Relaxed structures: TiNb8

In TiNb8, one Nb atom in 24 (next to 6 Nb and 2 Ti) was replaced by Mo or Ta. All runs used one cell of 27 atoms, in which the atoms and the lattice relaxed.

TiNb8 (I4/mmm), relaxed in GAM (VASP):
{"group": "I4/mmm", "cell": {"a": 9.924, "c": 3.316}, "sites": [["Nb", "8h", 0.167, 0.167, 0.5], ["Nb", "8i", 0, 0.3321, 0], ["Ti", "2a", 0, 0, 0]]}

TiNb8 (I4/mmm), relaxed in r2SCAN+D3(BJ) (our DFT code):
{"group": "I4/mmm", "cell": {"a": 9.831, "c": 3.276}, "sites": [["Nb", "8h", 0.1673, 0.1673, 0.5], ["Nb", "8i", 0, 0.3307, 0], ["Ti", "2a", 0, 0, 0]]}

Mo substituting for Nb (next to 6 Nb and 2 Ti) in TiNb8 (I4/mmm), 1 in 24, relaxed in r2SCAN (our DFT code):
{"group": "Fmm2", "cell": {"a": 9.87, "b": 13.979, "c": 13.942}, "sites": [["Mo", "4a", 0, 0, 0.999], ["Nb", "4a", 0, 0, 0.333], ["Nb", "8c", 0, 0.1659, 0.831], ["Nb", "8c", 0, 0.1659, 0.5017], ["Nb", "8c", 0, 0.1679, 0.168], ["Nb", "8d", 0.1641, 0, 0.8365], ["Nb", "8d", 0.1644, 0, 0.4995], ["Nb", "16e", 0.164, 0.1627, 0.0015], ["Nb", "16e", 0.167, 0.1655, 0.3331], ["Nb", "16e", 0.1685, 0.1669, 0.6663], ["Ti", "4a", 0, 0, 0.6673], ["Ti", "8d", 0.1605, 0, 0.1619]]}

Mo substituting for Nb (next to 6 Nb and 2 Ti) in TiNb8 (I4/mmm), 1 in 24, relaxed in PBEsol (our DFT code):
{"group": "Fmm2", "cell": {"a": 9.779, "b": 13.84, "c": 13.816}, "sites": [["Mo", "4a", 0, 0, 0.9991], ["Nb", "4a", 0, 0, 0.3335], ["Nb", "8c", 0, 0.1658, 0.5015], ["Nb", "8c", 0, 0.1659, 0.8315], ["Nb", "8c", 0, 0.1678, 0.1675], ["Nb", "8d", 0.1646, 0, 0.8361], ["Nb", "8d", 0.1653, 0, 0.4996], ["Nb", "16e", 0.1644, 0.1632, 0.0014], ["Nb", "16e", 0.167, 0.1656, 0.3329], ["Nb", "16e", 0.168, 0.167, 0.6664], ["Ti", "4a", 0, 0, 0.6672], ["Ti", "8d", 0.1607, 0, 0.1626]]}

Mo substituting for Nb (next to 6 Nb and 2 Ti) in TiNb8 (I4/mmm), 1 in 24, relaxed in GAM (VASP):
{"group": "Fmm2", "cell": {"a": 9.928, "b": 14.005, "c": 14.005}, "sites": [["Mo", "4a", 0, 0, 0.0008], ["Nb", "4a", 0, 0, 0.6674], ["Nb", "8c", 0, 0.1664, 0.1682], ["Nb", "8c", 0, 0.1666, 0.4991], ["Nb", "8c", 0, 0.1676, 0.8322], ["Nb", "8d", 0.1646, 0, 0.1643], ["Nb", "8d", 0.165, 0, 0.5], ["Nb", "16e", 0.1644, 0.1637, 0.9991], ["Nb", "16e", 0.1671, 0.166, 0.6665], ["Nb", "16e", 0.1682, 0.1664, 0.3337], ["Ti", "4a", 0, 0, 0.3324], ["Ti", "8d", 0.1618, 0, 0.8372]]}

Mo substituting for Nb (next to 6 Nb and 2 Ti) in TiNb8 (I4/mmm), 1 in 24, relaxed in r2SCAN+D3(BJ) (our DFT code):
{"group": "Fmm2", "cell": {"a": 9.807, "b": 13.889, "c": 13.865}, "sites": [["Mo", "4a", 0, 0, 0.9991], ["Nb", "4a", 0, 0, 0.3328], ["Nb", "8c", 0, 0.1659, 0.8308], ["Nb", "8c", 0, 0.1659, 0.5017], ["Nb", "8c", 0, 0.1678, 0.1682], ["Nb", "8d", 0.1642, 0, 0.4998], ["Nb", "8d", 0.1644, 0, 0.8362], ["Nb", "16e", 0.1641, 0.1628, 0.0015], ["Nb", "16e", 0.1671, 0.1654, 0.3331], ["Nb", "16e", 0.1686, 0.1667, 0.6662], ["Ti", "4a", 0, 0, 0.6675], ["Ti", "8d", 0.1606, 0, 0.162]]}

Mo substituting for Nb (next to 6 Nb and 2 Ti) in TiNb8 (I4/mmm), 1 in 24, relaxed in HSE06 (our DFT code):
{"group": "Fmm2", "cell": {"a": 9.838, "b": 13.929, "c": 13.894}, "sites": [["Mo", "4a", 0, 0, 0.999], ["Nb", "4a", 0, 0, 0.3319], ["Nb", "8c", 0, 0.1656, 0.5025], ["Nb", "8c", 0, 0.1656, 0.8297], ["Nb", "8c", 0, 0.1678, 0.1692], ["Nb", "8d", 0.1625, 0, 0.4998], ["Nb", "8d", 0.1633, 0, 0.8371], ["Nb", "16e", 0.1633, 0.1619, 0.0019], ["Nb", "16e", 0.1671, 0.1652, 0.3334], ["Nb", "16e", 0.17, 0.1665, 0.6659], ["Ti", "4a", 0, 0, 0.6678], ["Ti", "8d", 0.1585, 0, 0.1599]]}

Ta substituting for Nb (next to 6 Nb and 2 Ti) in TiNb8 (I4/mmm), 1 in 24, relaxed in r2SCAN (our DFT code):
{"group": "Fmm2", "cell": {"a": 9.89, "b": 13.996, "c": 13.975}, "sites": [["Nb", "4a", 0, 0, 0.3351], ["Nb", "8c", 0, 0.1643, 0.8335], ["Nb", "8c", 0, 0.1646, 0.5013], ["Nb", "8c", 0, 0.1661, 0.165], ["Nb", "8d", 0.1673, 0, 0.8333], ["Nb", "8d", 0.1701, 0, 0.4992], ["Nb", "16e", 0.1654, 0.1677, 0.6672], ["Nb", "16e", 0.166, 0.1656, 0.3315], ["Nb", "16e", 0.1673, 0.166, 0.0014], ["Ta", "4a", 0, 0, 0.9997], ["Ti", "4a", 0, 0, 0.6654], ["Ti", "8d", 0.1671, 0, 0.1676]]}

Ta substituting for Nb (next to 6 Nb and 2 Ti) in TiNb8 (I4/mmm), 1 in 24, relaxed in PBEsol (our DFT code):
{"group": "Fmm2", "cell": {"a": 9.797, "b": 13.86, "c": 13.853}, "sites": [["Nb", "4a", 0, 0, 0.3349], ["Nb", "8c", 0, 0.1646, 0.8333], ["Nb", "8c", 0, 0.1648, 0.5012], ["Nb", "8c", 0, 0.1665, 0.1654], ["Nb", "8d", 0.1673, 0, 0.8335], ["Nb", "8d", 0.1694, 0, 0.499], ["Nb", "16e", 0.1657, 0.1678, 0.6671], ["Nb", "16e", 0.1661, 0.1657, 0.3317], ["Nb", "16e", 0.1673, 0.1661, 0.0012], ["Ta", "4a", 0, 0, 0.9996], ["Ti", "4a", 0, 0, 0.6656], ["Ti", "8d", 0.1674, 0, 0.1676]]}

Ta substituting for Nb (next to 6 Nb and 2 Ti) in TiNb8 (I4/mmm), 1 in 24, relaxed in GAM (VASP):
{"group": "Fmm2", "cell": {"a": 9.947, "b": 14.035, "c": 14.032}, "sites": [["Nb", "4a", 0, 0, 0.3345], ["Nb", "8c", 0, 0.1652, 0.8338], ["Nb", "8c", 0, 0.1654, 0.5006], ["Nb", "8c", 0, 0.1658, 0.1655], ["Nb", "8d", 0.1672, 0, 0.833], ["Nb", "8d", 0.1691, 0, 0.4997], ["Nb", "16e", 0.1657, 0.1673, 0.667], ["Nb", "16e", 0.1661, 0.1663, 0.3324], ["Nb", "16e", 0.1672, 0.1666, 0.0007], ["Ta", "4a", 0, 0, 0.9999], ["Ti", "4a", 0, 0, 0.6658], ["Ti", "8d", 0.1673, 0, 0.1673]]}

Ta substituting for Nb (next to 6 Nb and 2 Ti) in TiNb8 (I4/mmm), 1 in 24, relaxed in r2SCAN+D3(BJ) (our DFT code):
{"group": "Fmm2", "cell": {"a": 9.827, "b": 13.908, "c": 13.896}, "sites": [["Nb", "4a", 0, 0, 0.335], ["Nb", "8c", 0, 0.1643, 0.8335], ["Nb", "8c", 0, 0.1645, 0.5013], ["Nb", "8c", 0, 0.166, 0.165], ["Nb", "8d", 0.1673, 0, 0.8332], ["Nb", "8d", 0.1701, 0, 0.4992], ["Nb", "16e", 0.1653, 0.1676, 0.6672], ["Nb", "16e", 0.166, 0.1656, 0.3314], ["Nb", "16e", 0.1674, 0.1661, 0.0014], ["Ta", "4a", 0, 0, 0.9999], ["Ti", "4a", 0, 0, 0.6653], ["Ti", "8d", 0.1674, 0, 0.1677]]}

Ta substituting for Nb (next to 6 Nb and 2 Ti) in TiNb8 (I4/mmm), 1 in 24, relaxed in HSE06 (our DFT code):
{"group": "Fmm2", "cell": {"a": 9.866, "b": 13.947, "c": 13.915}, "sites": [["Nb", "4a", 0, 0, 0.3357], ["Nb", "8c", 0, 0.1637, 0.8337], ["Nb", "8c", 0, 0.1638, 0.5018], ["Nb", "8c", 0, 0.1658, 0.1641], ["Nb", "8d", 0.1677, 0, 0.833], ["Nb", "8d", 0.1714, 0, 0.4991], ["Nb", "16e", 0.1645, 0.1677, 0.6675], ["Nb", "16e", 0.1658, 0.1651, 0.3306], ["Nb", "16e", 0.168, 0.166, 0.0018], ["Ta", "4a", 0, 0, 0.0004], ["Ti", "4a", 0, 0, 0.6644], ["Ti", "8d", 0.1672, 0, 0.1683]]}
